Computed properties of CdSc2GeO6 (P-3m1)

This crystal was built from ZnGa2GeO6 (P-3m1; itself made from InGaO3 by substitution) by replacing Ga by Sc, then replacing Zn by Cd.

The geometry is from r2SCAN+D3(BJ) (our DFT code, 500 eV cutoff) under symmetry constraints. Values from rVV10 (our DFT code) and the hybrid HSE06+D3(BJ) (our DFT code) follow a separate relaxation.

Computing times, on virtual CPUs of a shared Intel Xeon server
Method | k-points | One run
r2SCAN+D3(BJ) (our DFT code) | 10×10×2 | 54 s on 1 CPU
rVV10 (our DFT code) | 10×10×2 | 35 s on 1 CPU
r2SCAN+rVV10 (VASP) | 10×10×2 | not given
HSE06+D3(BJ) (our DFT code) | 10×10×2 | 60 s on 4 CPUs
HSE06+D3(BJ) (VASP) | 6×6×1 | not given
One run is the wall time to compute the 10-atom cell from scratch, at fixed geometry with those k-points, plus any analysis of its bands, orbitals and charges, which differs between methods.

A machine-learned potential finds that this structure, once disturbed, distorts and gains at least 126 meV per atom. HSE06+D3(BJ) (our DFT code): In tests on layered crystals, this functional made a layer's own lattice about 1% too small, and put the layers about 3% too close. The density of states is a broadened average over interpolated bands, and can be 20% or more from the value at the Fermi level itself.

data_CdSc2GeO6
_symmetry_space_group_name_H-M 'P-3m1'
_symmetry_Int_Tables_number 164
_cell_length_a 3.312
_cell_length_b 3.312
_cell_length_c 12.936
_cell_angle_alpha 90
_cell_angle_beta 90
_cell_angle_gamma 120
loop_
_atom_site_label
_atom_site_fract_x
_atom_site_fract_y
_atom_site_fract_z
O1 0.3333 0.6667 0.4026
O2 0.3333 0.6667 0.0608
O3 0 0 0.2179
Cd1 0 0 0.5
Sc1 0.3333 0.6667 0.256
Ge1 0 0 0

Formation energy (eV/atom): r2SCAN+D3(BJ) gives −2.373, rVV10 gives −2.327, HSE06+D3(BJ) gives −2.257
Volume per atom (Å³): r2SCAN+D3(BJ) gives 12.29, rVV10 gives 12.97, HSE06+D3(BJ) gives 11.96
Bulk modulus (GPa): rVV10 gives 112
Density of states at E_F (states/eV per atom): r2SCAN+D3(BJ) gives 0.20, rVV10 gives 0.30
Shear modulus (GPa): rVV10 gives 28
Debye temperature from elasticity (K): rVV10 gives 348

It has no band gap in r2SCAN+D3(BJ), and the states at the Fermi level are mainly O p.

At 0 K, r2SCAN+D3(BJ) finds no imaginary vibration at the zone centre.